Relaxed structures: Ta8NiC4S8

Biaxial strain was applied to Ta8NiC4S8 in the (0001) plane. Positive strain is tensile. Indices refer to the conventional cell of the ordered crystal (R-3m). The atoms and the rest of the lattice relaxed, so that the only stress is the imposed one.

Ta8NiC4S8 (R-3m), spin-polarized, relaxed in PBEsol (VASP):
{"group": "R-3m", "cell": {"a": 6.524, "c": 25.089}, "sites": [["C", "3b", 0, 0, 0.5], ["C", "9d", 0, 0.5, 0.5], ["Ni", "3a", 0, 0, 0], ["S", "6c", 0, 0, 0.2776], ["S", "18h", 0.0035, 0.5018, 0.2784], ["Ta", "6c", 0, 0, 0.1205], ["Ta", "18h", 0.0023, 0.5011, 0.8797]]}

Ta8NiC4S8 (R-3m), spin-polarized, relaxed in r2SCAN (VASP) (doubtful):
{"group": "R-3m", "cell": {"a": 6.614, "c": 25.499}, "sites": [["C", "3b", 0, 0, 0.5], ["C", "9d", 0, 0.5, 0.5], ["Ni", "3a", 0, 0, 0], ["S", "6c", 0, 0, 0.2759], ["S", "18h", 0.0007, 0.5003, 0.2755], ["Ta", "6c", 0, 0, 0.1219], ["Ta", "18h", 0.0081, 0.504, 0.8786]]}

Ta8NiC4S8 (R-3m), -0.5% biaxial strain in the (0001) plane, spin-polarized, relaxed in PBEsol (VASP):
{"group": "R-3m", "cell": {"a": 6.491, "c": 25.189}, "sites": [["C", "3b", 0, 0, 0.5], ["C", "9d", 0, 0.5, 0.5], ["Ni", "3a", 0, 0, 0], ["S", "6c", 0, 0, 0.2776], ["S", "18h", 0.0037, 0.5019, 0.2785], ["Ta", "6c", 0, 0, 0.1205], ["Ta", "18h", 0.0017, 0.5008, 0.8798]]}

Ta8NiC4S8 (R-3m), +0.5% biaxial strain in the (0001) plane, spin-polarized, relaxed in PBEsol (VASP):
{"group": "R-3m", "cell": {"a": 6.557, "c": 24.979}, "sites": [["C", "3b", 0, 0, 0.5], ["C", "9d", 0, 0.5, 0.5], ["Ni", "3a", 0, 0, 0], ["S", "6c", 0, 0, 0.2777], ["S", "18h", 0.0034, 0.5017, 0.2784], ["Ta", "6c", 0, 0, 0.1205], ["Ta", "18h", 0.0027, 0.5014, 0.8797]]}

Ta8NiC4S8 (R-3m), +1% biaxial strain in the (0001) plane, spin-polarized, relaxed in PBEsol (VASP):
{"group": "R-3m", "cell": {"a": 6.589, "c": 24.896}, "sites": [["C", "3b", 0, 0, 0.5], ["C", "9d", 0, 0.5, 0.5], ["Ni", "3a", 0, 0, 0], ["S", "6c", 0, 0, 0.2777], ["S", "18h", 0.0031, 0.5015, 0.2783], ["Ta", "6c", 0, 0, 0.1205], ["Ta", "18h", 0.0033, 0.5016, 0.8797]]}

Ta8NiC4S8 (R-3m), +1% biaxial strain in the (0001) plane, spin-polarized, relaxed in r2SCAN (VASP) (doubtful):
{"group": "R-3m", "cell": {"a": 6.679, "c": 25.338}, "sites": [["C", "3b", 0, 0, 0.5], ["C", "9d", 0, 0.5, 0.5], ["Ni", "3a", 0, 0, 0], ["S", "6c", 0, 0, 0.276], ["S", "18h", 0.0003, 0.5002, 0.2753], ["Ta", "6c", 0, 0, 0.1217], ["Ta", "18h", 0.0101, 0.505, 0.8785]]}

Ta8NiC4S8 (R-3m), +1% biaxial strain in the (0001) plane, other dimensions held, spin-polarized, relaxed in PBEsol (VASP):
{"group": "R-3m", "cell": {"a": 6.589, "c": 25.09}, "sites": [["C", "3b", 0, 0, 0.5], ["C", "9d", 0, 0.5, 0.5], ["Ni", "3a", 0, 0, 0], ["S", "6c", 0, 0, 0.2769], ["S", "18h", 0.0024, 0.5012, 0.2777], ["Ta", "6c", 0, 0, 0.1208], ["Ta", "18h", 0.003, 0.5015, 0.8794]]}
